Relaxed structures: FeAl6

In FeAl6, one Fe atom in 4 was replaced by Ga, As or Sb. All runs used one cell of 28 atoms, in which the atoms and the lattice relaxed.

Ga substituting for Fe in FeAl6 (Cmcm), 1 in 4, relaxed in r2SCAN (VASP):
{"group": "Imm2", "cell": {"a": 7.5, "b": 17.491, "c": 6.465}, "sites": [["Al", "4c", 0.1775, 0, 0.725], ["Al", "4c", 0.1934, 0.5, 0.6676], ["Al", "4d", 0, 0.0747, 0.3634], ["Al", "4d", 0, 0.1828, 0.6437], ["Al", "4d", 0, 0.3329, 0.66], ["Al", "4d", 0, 0.4235, 0.3512], ["Al", "8e", 0.1741, 0.1276, 0.996], ["Al", "8e", 0.1805, 0.2487, 0.2945], ["Al", "8e", 0.1863, 0.3703, 0.0134], ["Fe", "2a", 0, 0, 0.0454], ["Fe", "4d", 0, 0.2522, 0.9639], ["Ga", "2b", 0, 0.5, 0.9896]]}

Ga substituting for Fe in FeAl6 (Cmcm), 1 in 4, relaxed in PBEsol (VASP):
{"group": "Imm2", "cell": {"a": 7.526, "b": 17.535, "c": 6.499}, "sites": [["Al", "4c", 0.1767, 0, 0.7247], ["Al", "4c", 0.1948, 0.5, 0.669], ["Al", "4d", 0, 0.0749, 0.3635], ["Al", "4d", 0, 0.1838, 0.6426], ["Al", "4d", 0, 0.3342, 0.6619], ["Al", "4d", 0, 0.4238, 0.3512], ["Al", "8e", 0.1737, 0.1279, 0.995], ["Al", "8e", 0.1803, 0.248, 0.293], ["Al", "8e", 0.1864, 0.3703, 0.0156], ["Fe", "2a", 0, 0, 0.0457], ["Fe", "4d", 0, 0.2524, 0.9633], ["Ga", "2b", 0, 0.5, 0.9877]]}

As substituting for Fe in FeAl6 (Cmcm), 1 in 4, relaxed in r2SCAN (VASP):
{"group": "Imm2", "cell": {"a": 7.534, "b": 17.303, "c": 6.575}, "sites": [["Al", "4c", 0.1766, 0, 0.7277], ["Al", "4c", 0.1992, 0.5, 0.6494], ["Al", "4d", 0, 0.0768, 0.3603], ["Al", "4d", 0, 0.1879, 0.6457], ["Al", "4d", 0, 0.3409, 0.6745], ["Al", "4d", 0, 0.4232, 0.3508], ["Al", "8e", 0.1729, 0.1296, 0.9914], ["Al", "8e", 0.1816, 0.2447, 0.2942], ["Al", "8e", 0.1891, 0.3711, 0.0299], ["As", "2b", 0, 0.5, 0.9415], ["Fe", "2a", 0, 0, 0.0428], ["Fe", "4d", 0, 0.2556, 0.9684]]}

As substituting for Fe in FeAl6 (Cmcm), 1 in 4, relaxed in PBEsol (VASP):
{"group": "Imm2", "cell": {"a": 7.556, "b": 17.337, "c": 6.605}, "sites": [["Al", "4c", 0.176, 0, 0.7256], ["Al", "4c", 0.2006, 0.5, 0.6523], ["Al", "4d", 0, 0.0768, 0.3594], ["Al", "4d", 0, 0.1887, 0.6444], ["Al", "4d", 0, 0.3424, 0.6773], ["Al", "4d", 0, 0.4232, 0.3513], ["Al", "8e", 0.1727, 0.1298, 0.9905], ["Al", "8e", 0.1812, 0.2442, 0.2929], ["Al", "8e", 0.1897, 0.3709, 0.0312], ["As", "2b", 0, 0.5, 0.9444], ["Fe", "2a", 0, 0, 0.0413], ["Fe", "4d", 0, 0.2557, 0.9677]]}

Sb substituting for Fe in FeAl6 (Cmcm), 1 in 4, relaxed in r2SCAN (VASP):
{"group": "Imm2", "cell": {"a": 7.596, "b": 17.465, "c": 6.631}, "sites": [["Al", "4c", 0.1739, 0, 0.2759], ["Al", "4c", 0.2052, 0.5, 0.3713], ["Al", "4d", 0, 0.0773, 0.6432], ["Al", "4d", 0, 0.1929, 0.3565], ["Al", "4d", 0, 0.3452, 0.3124], ["Al", "4d", 0, 0.4219, 0.6442], ["Al", "8e", 0.1726, 0.131, 0.0165], ["Al", "8e", 0.1819, 0.241, 0.7072], ["Al", "8e", 0.1939, 0.367, 0.9552], ["Fe", "2a", 0, 0, 0.9627], ["Fe", "4d", 0, 0.2557, 0.0298], ["Sb", "2b", 0, 0.5, 0.0552]]}

Sb substituting for Fe in FeAl6 (Cmcm), 1 in 4, relaxed in PBEsol (VASP):
{"group": "Imm2", "cell": {"a": 7.619, "b": 17.481, "c": 6.664}, "sites": [["Al", "4c", 0.1732, 0, 0.722], ["Al", "4c", 0.2067, 0.5, 0.6314], ["Al", "4d", 0, 0.0773, 0.3553], ["Al", "4d", 0, 0.1933, 0.643], ["Al", "4d", 0, 0.3462, 0.6901], ["Al", "4d", 0, 0.4216, 0.3566], ["Al", "8e", 0.1723, 0.1312, 0.9833], ["Al", "8e", 0.1813, 0.2407, 0.292], ["Al", "8e", 0.1945, 0.367, 0.0455], ["Fe", "2a", 0, 0, 0.0348], ["Fe", "4d", 0, 0.256, 0.9698], ["Sb", "2b", 0, 0.5, 0.9458]]}
